Relaxed structures: TiNi4As2

A uniaxial stress strained TiNi4As2 along [110]. Positive strain is tensile. Indices refer to the conventional cell of the ordered crystal (P42/mnm). The atoms and the rest of the lattice relaxed, so that the only stress is the imposed one.

TiNi4As2 (P42/mnm), relaxed in PBE (CP2K):
{"group": "P4_2/mnm", "cell": {"a": 6.976, "c": 3.768}, "sites": [["As", "4g", 0.2147, 0.7853, 0], ["Ni", "8i", 0.0933, 0.3466, 0], ["Ti", "2b", 0, 0, 0.5]]}

TiNi4As2 (P42/mnm), -1.5% uniaxial strain along [110], relaxed in PBEsol (VASP):
{"group": "Cmmm", "cell": {"a": 9.567, "b": 9.741, "c": 3.738}, "sites": [["As", "4h", 0.2158, 0.5, 0.5], ["As", "4i", 0, 0.2174, 0], ["Ni", "8p", 0.2203, 0.1259, 0], ["Ni", "8q", 0.1269, 0.2804, 0.5], ["Ti", "2b", 0, 0.5, 0], ["Ti", "2d", 0, 0, 0.5]]}

TiNi4As2 (P42/mnm), -1.5% uniaxial strain along [110], relaxed in PBE (CP2K):
{"group": "Cmmm", "cell": {"a": 9.718, "b": 9.894, "c": 3.794}, "sites": [["As", "4h", 0.2151, 0.5, 0.5], ["As", "4i", 0, 0.2164, 0], ["Ni", "8p", 0.2214, 0.1261, 0], ["Ni", "8q", 0.127, 0.2798, 0.5], ["Ti", "2b", 0, 0.5, 0], ["Ti", "2d", 0, 0, 0.5]]}

TiNi4As2 (P42/mnm), +1.5% uniaxial strain along [110], relaxed in PBEsol (VASP):
{"group": "Cmmm", "cell": {"a": 9.688, "b": 9.858, "c": 3.686}, "sites": [["As", "4g", 0.2142, 0, 0], ["As", "4j", 0, 0.2846, 0.5], ["Ni", "8p", 0.127, 0.2179, 0], ["Ni", "8q", 0.2185, 0.374, 0.5], ["Ti", "2b", 0, 0.5, 0], ["Ti", "2d", 0, 0, 0.5]]}

TiNi4As2 (P42/mnm), +1.5% uniaxial strain along [110], relaxed in PBE (CP2K):
{"group": "Cmmm", "cell": {"a": 9.842, "b": 10.014, "c": 3.741}, "sites": [["As", "4g", 0.2133, 0, 0], ["As", "4j", 0, 0.2854, 0.5], ["Ni", "8p", 0.1274, 0.2185, 0], ["Ni", "8q", 0.219, 0.3738, 0.5], ["Ti", "2b", 0, 0.5, 0], ["Ti", "2d", 0, 0, 0.5]]}

TiNi4As2 (P42/mnm), +3% uniaxial strain along [110], relaxed in PBEsol (VASP):
{"group": "Cmmm", "cell": {"a": 9.666, "b": 10.004, "c": 3.66}, "sites": [["As", "4g", 0.2129, 0, 0], ["As", "4j", 0, 0.2849, 0.5], ["Ni", "8p", 0.1276, 0.2166, 0], ["Ni", "8q", 0.2178, 0.3745, 0.5], ["Ti", "2b", 0, 0.5, 0], ["Ti", "2d", 0, 0, 0.5]]}

TiNi4As2 (P42/mnm), +3% uniaxial strain along [110], relaxed in PBE (CP2K):
{"group": "Cmmm", "cell": {"a": 9.819, "b": 10.162, "c": 3.714}, "sites": [["As", "4g", 0.212, 0, 0], ["As", "4j", 0, 0.2861, 0.5], ["Ni", "8p", 0.1278, 0.2173, 0], ["Ni", "8q", 0.2186, 0.3742, 0.5], ["Ti", "2b", 0, 0.5, 0], ["Ti", "2d", 0, 0, 0.5]]}

TiNi4As2 (P42/mnm), +3% uniaxial strain along [110], other dimensions held, relaxed in PBEsol (VASP):
{"group": "Cmmm", "cell": {"a": 9.713, "b": 10.004, "c": 3.713}, "sites": [["As", "4g", 0.2149, 0, 0], ["As", "4j", 0, 0.2829, 0.5], ["Ni", "8p", 0.1275, 0.2168, 0], ["Ni", "8q", 0.2177, 0.3743, 0.5], ["Ti", "2b", 0, 0.5, 0], ["Ti", "2d", 0, 0, 0.5]]}

TiNi4As2 (P42/mnm), +3% uniaxial strain along [110], other dimensions held, relaxed in PBE (CP2K):
{"group": "Cmmm", "cell": {"a": 9.866, "b": 10.162, "c": 3.767}, "sites": [["As", "4g", 0.214, 0, 0], ["As", "4j", 0, 0.284, 0.5], ["Ni", "8p", 0.1277, 0.2174, 0], ["Ni", "8q", 0.2185, 0.3741, 0.5], ["Ti", "2b", 0, 0.5, 0], ["Ti", "2d", 0, 0, 0.5]]}
